Relaxed structures: Cd6SSe2Te3

One point defect at a time was put into Cd6SSe2Te3: Te-on-Cd antisite (site 1 of 4); Cu interstitial. The perfect cell has 24 atoms. Its lattice was held, and the atoms relaxed.

Cd6SSe2Te3 (Pmm2), relaxed in r2SCAN:
{"group": "Pmm2", "cell": {"a": 4.469, "b": 13.411, "c": 6.266}, "sites": [["Cd", "1b", 0, 0.5, 0.2155], ["Cd", "1c", 0.5, 0, 0.772], ["Cd", "2g", 0, 0.1681, 0.2346], ["Cd", "2h", 0.5, 0.3404, 0.7718], ["S", "1d", 0.5, 0.5, 0.0016], ["Se", "2h", 0.5, 0.1698, 0.9991], ["Te", "1a", 0, 0, 0.5009], ["Te", "2g", 0, 0.3371, 0.4995]]}

A neutral Te-on-Cd antisite (site 1 of 4) in Cd6SSe2Te3 (Pmm2), 24-atom cell, spin-polarized, relaxed in r2SCAN:
24
Lattice="-4.4691 0 -6.2659 4.4691 0 -6.2659 0 -13.4108 0" pbc="T T T"
Cd 0.083 -6.701 -11.213
Cd 0.016 -11.157 -11.102
Cd 0.082 -2.266 -11.089
Te -0.009 -13.402 -9.439
Te -0.003 -8.901 -9.447
Te 0.139 -4.525 -9.408
Cd -2.235 -4.572 -7.901
Cd 2.235 -13.226 -7.833
Cd 2.235 -9 -7.815
Cd -2.235 -13.406 -7.732
Cd -2.235 -8.858 -7.745
Te 2.235 -4.549 -6.764
S -2.235 -6.688 -6.371
Se -2.235 -2.303 -6.385
Se -2.235 -11.134 -6.319
Se 2.235 -11.13 -6.256
S 2.235 -7.111 -6.112
Se 2.235 -1.871 -6.145
Cd -0.083 -6.701 -4.947
Cd -0.016 -11.157 -4.836
Cd -0.082 -2.266 -4.823
Te 0.009 -13.402 -3.173
Te 0.003 -8.901 -3.181
Te -0.139 -4.525 -3.143

A neutral Te-on-Cd antisite (site 1 of 4) in Cd6SSe2Te3 (Pmm2), 24-atom cell, spin-polarized, relaxed in PBEsol:
24
Lattice="-4.4258 0 -6.2093 4.4258 0 -6.2093 0 -13.2779 0" pbc="T T T"
Cd 0.065 -6.614 -11.118
Cd 0.01 -11.046 -11.002
Cd 0.072 -2.266 -10.983
Te -0.018 -13.276 -9.362
Te -0.014 -8.804 -9.372
Te 0.145 -4.486 -9.287
Cd 2.213 -13.09 -7.783
Cd 2.213 -8.913 -7.77
Cd -2.213 -4.531 -7.808
Cd -2.213 -13.273 -7.657
Cd -2.213 -8.767 -7.67
Te 2.213 -4.498 -6.721
Se -2.213 -11.023 -6.258
S -2.213 -6.622 -6.3
Se -2.213 -2.284 -6.316
Se 2.213 -11.017 -6.212
S 2.213 -7.053 -6.072
Se 2.213 -1.837 -6.092
Cd -0.065 -6.614 -4.908
Cd -0.01 -11.046 -4.793
Cd -0.072 -2.266 -4.774
Te 0.018 -13.276 -3.153
Te 0.014 -8.804 -3.163
Te -0.145 -4.486 -3.078

A neutral Cu interstitial in Cd6SSe2Te3 (Pmm2), 24-atom cell, relaxed in r2SCAN:
25
Lattice="-4.4691 0 -6.2659 4.4691 0 -6.2659 0 -13.4108 0" pbc="T T T"
Cd 0.089 -6.777 -11.286
Cd 0.034 -2.265 -11.272
Cd 0.101 -11.093 -11.148
Te 0.013 -4.521 -9.458
Te 0.004 -0.02 -9.46
Te 0.059 -8.886 -9.419
Cu 0.835 -2.274 -8.408
Cd -2.218 -13.393 -7.714
Cd 2.263 -13.286 -7.691
Cd -2.182 -8.854 -7.729
Cd 2.262 -8.856 -7.678
Cd 2.276 -4.694 -7.701
Cd -2.216 -4.601 -7.718
Se -2.171 -2.287 -6.36
Se -2.148 -11.135 -6.309
S -2.158 -6.72 -6.294
Se 2.141 -2.284 -6.34
Se 2.268 -11.108 -6.225
S 2.27 -6.74 -6.224
Cd 0.032 -6.733 -4.92
Cd 0.029 -11.146 -4.771
Cd -0.044 -2.264 -4.772
Te 0.025 -8.891 -3.116
Te 0.016 -4.54 -3.144
Te 0.009 -0.004 -3.126

A neutral Cu interstitial in Cd6SSe2Te3 (Pmm2), 24-atom cell, relaxed in PBEsol:
25
Lattice="-4.4258 0 -6.2093 4.4258 0 -6.2093 0 -13.2779 0" pbc="T T T"
Cd 0.093 -6.709 -11.185
Cd 0.05 -2.243 -11.141
Cd 0.108 -10.984 -11.047
Te 0.004 -4.484 -9.371
Te -0.008 -0.014 -9.375
Te 0.061 -8.796 -9.338
Cu 0.85 -2.251 -8.337
Cd -2.163 -8.763 -7.665
Cd -2.208 -4.556 -7.651
Cd -2.211 -13.263 -7.647
Cd 2.23 -13.165 -7.622
Cd 2.242 -8.765 -7.611
Cd 2.247 -4.637 -7.63
Se -2.121 -11.023 -6.258
Se -2.151 -2.267 -6.305
Se 2.133 -2.263 -6.262
Se 2.251 -10.999 -6.17
S -2.134 -6.654 -6.239
S 2.251 -6.67 -6.168
Cd 0.035 -6.667 -4.877
Cd 0.034 -11.037 -4.728
Cd -0.046 -2.243 -4.728
Te 0.024 -8.802 -3.094
Te 0.008 -4.498 -3.121
Te -0.002 -0.004 -3.103
